Hexagonal Mg3Ir2PtIn3 from first principles

The starting structure is a calculated one from the Alexandria database (agm004504008).

We optimised the atoms and lattice with plane-wave r2SCAN in our DFT code, keeping the symmetry. For comparison we relaxed it with PBEsol (our DFT code) and the machine-learned potential SevenNet-l3i5.

Computing times, on virtual CPUs of a shared AMD EPYC server
Method | k-points | One run
r2SCAN (our DFT code) | 5×5×10 | 68 s on 1 CPU
r2SCAN (VASP) | 5×5×10 | not given
PBEsol (our DFT code) | 5×5×10 | 40 s on 1 CPU
r2SCAN+SOC (our DFT code) | 5×5×10 | 70 s on 2 CPUs
MS-PBEl (VASP) | 5×5×10 | not given
HSE06 (our DFT code) | 5×5×10 | 58 s on 6 CPUs
SevenNet-l3i5 | n/a | under 1 s on 1 CPU
One run is the wall time to compute the 9-atom cell from scratch, at fixed geometry with those k-points, plus any analysis of its bands, orbitals and charges, which differs between methods.

The density of states is a broadened average over interpolated bands, and can be 20% or more from the value at the Fermi level itself.

Property | r2SCAN | PBEsol | SevenNet-l3i5
Formation energy (eV/atom) | −0.421 | −0.346 | −0.410
Volume per atom (Å³) | 17.69 | 17.44 | 18.01
Bulk modulus (GPa) | n/a | 118 | 101
Density of states at E_F (states/eV per atom) | 0.41 | 0.44 | n/a
Shear modulus (GPa) | n/a | 47 | 29
Debye temperature from elasticity (K) | n/a | 271 | 216

It has no band gap in r2SCAN. It has none in HSE06 either.

At 0 K, PBEsol finds an imaginary vibration in a supercell of 144 atoms, which may only come from too few k-points.

The crystal is hexagonal (P-62m). Its primitive cell in JSON:
{"lattice_angstrom": [[7.5997, 0.0, 0.0], [-3.7998, 6.5815, 0.0], [0.0, 0.0, 3.1823]], "species": ["Mg", "Mg", "Mg", "In", "In", "In", "Ir", "Ir", "Pt"], "fractional": [[0.0, 0.7215, 0.0], [0.7215, 0.0, 0.0], [0.2785, 0.2785, 0.0], [0.0, 0.3829, 0.5], [0.3829, 0.0, 0.5], [0.6171, 0.6171, 0.5], [0.6667, 0.3333, 0.0], [0.3333, 0.6667, 0.0], [0.0, 0.0, 0.5]]}